Relaxed structures: ZnS

In ZnS, one Zn atom in 16 was replaced by Mg, Pd or Pt. All runs used one cell of 32 atoms, in which the atoms and the lattice relaxed.

Mg substituting for Zn in ZnS (F-43m), 1 in 16, relaxed in r2SCAN:
{"group": "I-43m", "cell": {"a": 10.813}, "sites": [["Mg", "2a", 0, 0, 0], ["S", "8c", 0.1293, 0.1293, 0.1293], ["S", "24g", 0.1243, 0.1243, 0.6254], ["Zn", "6b", 0, 0, 0.5], ["Zn", "24g", 0.0003, 0.2514, 0.2514]]}

Mg substituting for Zn in ZnS (F-43m), 1 in 16, relaxed in PBEsol:
{"group": "I-43m", "cell": {"a": 10.75}, "sites": [["Mg", "2a", 0, 0, 0], ["S", "8c", 0.1298, 0.1298, 0.1298], ["S", "24g", 0.1242, 0.1242, 0.6254], ["Zn", "6b", 0, 0, 0.5], ["Zn", "24g", 0.0002, 0.2516, 0.2516]]}

Mg substituting for Zn in ZnS (F-43m), 1 in 16, relaxed in r2SCAN+D3(BJ)-ATM:
{"group": "I-43m", "cell": {"a": 10.772}, "sites": [["Mg", "2a", 0, 0, 0], ["S", "8c", 0.1293, 0.1293, 0.1293], ["S", "24g", 0.1243, 0.1243, 0.6253], ["Zn", "6b", 0, 0, 0.5], ["Zn", "24g", 0.0002, 0.2514, 0.2514]]}

Pd substituting for Zn in ZnS (F-43m), 1 in 16, spin-polarized, relaxed in r2SCAN:
{"group": "I-43m", "cell": {"a": 10.795}, "sites": [["Pd", "2a", 0, 0, 0], ["S", "8c", 0.1284, 0.1284, 0.1284], ["S", "24g", 0.1245, 0.1245, 0.6254], ["Zn", "6b", 0, 0, 0.5], ["Zn", "24g", 0.0002, 0.2507, 0.2507]]}

Pd substituting for Zn in ZnS (F-43m), 1 in 16, spin-polarized, relaxed in PBEsol:
{"group": "I-43m", "cell": {"a": 10.723}, "sites": [["Pd", "2a", 0, 0, 0], ["S", "8c", 0.1275, 0.1275, 0.1275], ["S", "24g", 0.1245, 0.1245, 0.6255], ["Zn", "6b", 0, 0, 0.5], ["Zn", "24g", 0.0005, 0.2504, 0.2504]]}

Pd substituting for Zn in ZnS (F-43m), 1 in 16, spin-polarized, relaxed in r2SCAN+D3(BJ)-ATM:
{"group": "I-43m", "cell": {"a": 10.755}, "sites": [["Pd", "2a", 0, 0, 0], ["S", "8c", 0.1284, 0.1284, 0.1284], ["S", "24g", 0.1245, 0.1245, 0.6254], ["Zn", "6b", 0, 0, 0.5], ["Zn", "24g", 0.0002, 0.2507, 0.2507]]}

Pt substituting for Zn in ZnS (F-43m), 1 in 16, spin-polarized, relaxed in r2SCAN:
{"group": "I-43m", "cell": {"a": 10.791}, "sites": [["Pt", "2a", 0, 0, 0], ["S", "8c", 0.1275, 0.1275, 0.1275], ["S", "24g", 0.1246, 0.1246, 0.6254], ["Zn", "6b", 0, 0, 0.5], ["Zn", "24g", 0.0001, 0.2506, 0.2506]]}

Pt substituting for Zn in ZnS (F-43m), 1 in 16, spin-polarized, relaxed in PBEsol:
{"group": "I-43m", "cell": {"a": 10.722}, "sites": [["Pt", "2a", 0, 0, 0], ["S", "8c", 0.1269, 0.1269, 0.1269], ["S", "24g", 0.1245, 0.1245, 0.6255], ["Zn", "6b", 0, 0, 0.5], ["Zn", "24g", 0.0004, 0.2504, 0.2504]]}

Pt substituting for Zn in ZnS (F-43m), 1 in 16, spin-polarized, relaxed in r2SCAN+D3(BJ)-ATM:
{"group": "I-43m", "cell": {"a": 10.751}, "sites": [["Pt", "2a", 0, 0, 0], ["S", "8c", 0.1276, 0.1276, 0.1276], ["S", "24g", 0.1245, 0.1245, 0.6254], ["Zn", "6b", 0, 0, 0.5], ["Zn", "24g", 0.0001, 0.2506, 0.2506]]}
